Relaxed structures: Cu2CdSnS3Se

One point defect at a time was put into Cu2CdSnS3Se: Sn-on-S antisite (site 1 of 2); Se vacancy; S interstitial. The perfect cell has 32 atoms. Its lattice was held, and the atoms relaxed.

A neutral Sn-on-S antisite (site 1 of 2) in Cu2CdSnS3Se (Cm), 32-atom cell, relaxed in r2SCAN:
32
Lattice="0 7.9868 0 -7.949 -3.9934 5.5181 8.0171 -3.9934 5.5155" pbc="T T T"
Cd 2.173 0 2.538
Cd -1.945 3.993 2.608
Sn 1.955 3.993 2.574
Sn -1.948 0 2.771
S 0.091 3.993 4.149
S -3.894 0 4.226
Se 0.072 0 4.23
Se 4.013 3.993 4.151
Se -4 3.993 4.251
Sn 3.887 0 4.647
Cu 0.029 -2.113 5.428
Cu 0.029 2.113 5.428
Cu -3.938 -1.889 5.516
Cu -3.938 1.889 5.516
Cu 3.98 -2.3 5.88
Cu 3.98 2.3 5.88
S -1.927 -2.088 6.591
S -5.976 -1.914 6.579
S -5.976 1.914 6.579
S -1.927 2.088 6.591
S 6.067 -2.118 6.703
S 1.93 -1.968 6.708
S 1.93 1.968 6.708
S 6.067 2.118 6.703
Cd -1.827 0 8.001
Sn -2.093 -3.993 8.174
Sn 2.015 0 8.209
Cd 2.111 -3.993 8.261
Se 0.005 -3.993 9.715
S 0.084 0 9.692
Cu 0.048 -6.08 10.952
Cu 0.048 -1.907 10.952

A neutral Sn-on-S antisite (site 1 of 2) in Cu2CdSnS3Se (Cm), 32-atom cell, relaxed in PBEsol:
32
Lattice="0 7.9168 0 -7.8758 -3.9584 5.4908 7.9404 -3.9584 5.4841" pbc="T T T"
Cd 2.198 0 2.504
Cd -1.933 3.958 2.59
Sn 1.921 3.958 2.56
Sn -1.914 0 2.766
Se 3.995 3.958 4.114
S -3.872 0 4.227
Se 0.149 0 4.211
S 0.063 3.958 4.15
Se -3.945 3.958 4.254
Sn 3.832 0 4.703
Cu 0.027 -2.085 5.392
Cu 0.027 2.085 5.392
Cu -3.904 -1.875 5.478
Cu -3.904 1.875 5.478
Cu 3.935 -2.331 5.846
Cu 3.935 2.331 5.846
S -1.911 -2.054 6.536
S -5.919 -1.918 6.524
S -5.919 1.918 6.524
S -1.911 2.054 6.536
S 6 -2.084 6.645
S 6 2.084 6.645
S 1.904 -1.978 6.66
S 1.904 1.978 6.66
Cd -1.794 0 7.954
Sn -2.121 -3.958 8.126
Cd 2.084 -3.958 8.229
Sn 1.995 0 8.166
Se -0.016 -3.958 9.684
S 0.063 0 9.664
Cu 0.042 -6.027 10.9
Cu 0.042 -1.89 10.9

A neutral Se vacancy in Cu2CdSnS3Se (Cm), 32-atom cell, relaxed in r2SCAN:
31
Lattice="0 7.9868 0 -7.949 -3.9934 5.5181 8.0171 -3.9934 5.5155" pbc="T T T"
Cd -2.052 3.993 2.49
Cd 1.799 0 2.651
Sn 1.978 3.993 2.651
Sn -1.504 0 2.783
S -3.719 0 4.143
S -0.009 3.993 4.106
S 3.945 0 4.163
Se -4.05 3.993 4.238
Se 3.935 3.993 4.271
Cu 7.987 -2.091 5.531
Cu -3.966 -1.851 5.451
Cu 4.039 -1.873 5.504
Cu -3.966 1.851 5.451
Cu 4.039 1.873 5.504
Cu 7.987 2.091 5.531
Cu 0.046 -2.514 5.792
Cu 0.046 2.514 5.792
S 2.017 -1.915 6.643
S 2.017 1.915 6.643
S -1.995 -2.075 6.669
S 5.999 -2.125 6.667
S -5.962 -1.927 6.654
S -5.962 1.927 6.654
S -1.995 2.075 6.669
S 5.999 2.125 6.667
Sn -2.015 -3.993 8.223
Cd 2.246 -3.993 8.184
Cd -1.925 0 8.177
Sn 1.956 0 8.196
Se 0.042 -3.993 9.739
S 0.073 0 9.743

A neutral Se vacancy in Cu2CdSnS3Se (Cm), 32-atom cell, relaxed in PBEsol:
31
Lattice="0 7.9168 0 -7.8758 -3.9584 5.4908 7.9404 -3.9584 5.4841" pbc="T T T"
Cu -0.026 1.885 0.019
Cu -0.026 6.032 0.019
Cd -2.036 3.958 2.479
Cd 1.789 0 2.621
Sn 1.961 3.958 2.635
Sn -1.475 0 2.765
S -3.696 0 4.13
S -0.03 3.958 4.092
S 3.884 0 4.161
Se -3.993 3.958 4.239
Se 3.915 3.958 4.27
Cu -3.924 -1.837 5.422
Cu -3.924 1.837 5.422
Cu 3.991 -1.855 5.469
Cu 3.991 1.855 5.469
Cu 0.039 -2.503 5.768
Cu 0.039 2.503 5.768
S 5.938 -2.095 6.612
S -1.981 -2.038 6.619
S -5.9 -1.922 6.592
S 2.001 -1.918 6.596
S -5.9 1.922 6.592
S 2.001 1.918 6.596
S -1.981 2.038 6.619
S 5.938 2.095 6.612
Cd 2.209 -3.958 8.146
Cd -1.904 0 8.137
Sn -1.998 -3.958 8.183
Sn 1.933 0 8.155
Se 0.053 -3.958 9.719
S 0.054 0 9.718

A neutral S interstitial in Cu2CdSnS3Se (Cm), 32-atom cell, relaxed in r2SCAN:
33
Lattice="0 7.9868 0 -7.949 -3.9934 5.5181 8.0171 -3.9934 5.5155" pbc="T T T"
Cu 0.075 6.117 0.072
S 1.926 1.946 1.361
Cd -1.785 4.181 2.318
Cd 1.968 -0.174 2.798
Sn -2.189 0.25 2.762
Sn 1.926 3.898 2.841
S -3.931 1.982 3.862
Se -3.902 4.267 3.998
S -4 -0.834 4.169
S -0.068 3.998 4.227
Se -0.167 0.033 4.32
S 4.036 0.112 4.262
Se 3.941 4.096 4.36
Cu -7.843 -2.097 5.473
Cu -0.002 -2.099 5.487
Cu 4.067 -1.755 5.559
Cu 4.032 1.988 5.57
Cu -0.07 2.13 5.551
Cu -3.969 1.007 5.847
Cu -3.921 -1.714 6.205
S 6.115 -1.977 6.538
S 1.991 -1.779 6.574
S 1.973 2.127 6.611
S 6.055 2.349 6.611
S -5.944 1.769 6.795
S -1.991 1.94 6.811
S -1.857 -2.155 6.862
Sn 1.973 0.184 8.043
Cd 2.124 -3.768 8.203
Sn -1.98 -4.116 8.317
Cd -1.867 -0.083 8.364
Se 0.067 -3.963 9.832
S 0.251 -0.006 9.762

A neutral S interstitial in Cu2CdSnS3Se (Cm), 32-atom cell, relaxed in PBEsol:
33
Lattice="0 7.9168 0 -7.8758 -3.9584 5.4908 7.9404 -3.9584 5.4841" pbc="T T T"
Cu 0.067 6.053 0.081
S 1.898 1.895 1.337
Cd -1.781 4.167 2.342
Sn -2.175 0.284 2.746
Cd 1.949 -0.198 2.771
Sn 1.912 3.847 2.827
S -3.913 1.992 3.829
Se -3.85 4.34 4.04
S -3.99 -0.805 4.172
S 3.975 0.122 4.249
S -0.081 3.949 4.232
Se -0.152 0.015 4.31
Se 3.931 4.064 4.354
Cu -7.773 -2.076 5.437
Cu 0.011 -2.091 5.461
Cu 4.033 -1.735 5.516
Cu 3.986 1.973 5.543
Cu -0.062 2.088 5.521
Cu -3.932 0.988 5.789
Cu -3.888 -1.735 6.174
S 6.061 -1.908 6.487
S 1.986 -1.776 6.514
S 1.956 2.116 6.566
S 5.988 2.331 6.568
S -5.886 1.744 6.731
S -1.982 1.886 6.731
S -1.826 -2.134 6.812
Sn 1.97 0.172 8.027
Cd 2.089 -3.735 8.136
Sn -1.971 -4.104 8.268
Cd -1.844 -0.088 8.306
S 0.227 -0.017 9.74
Se 0.079 -3.926 9.791
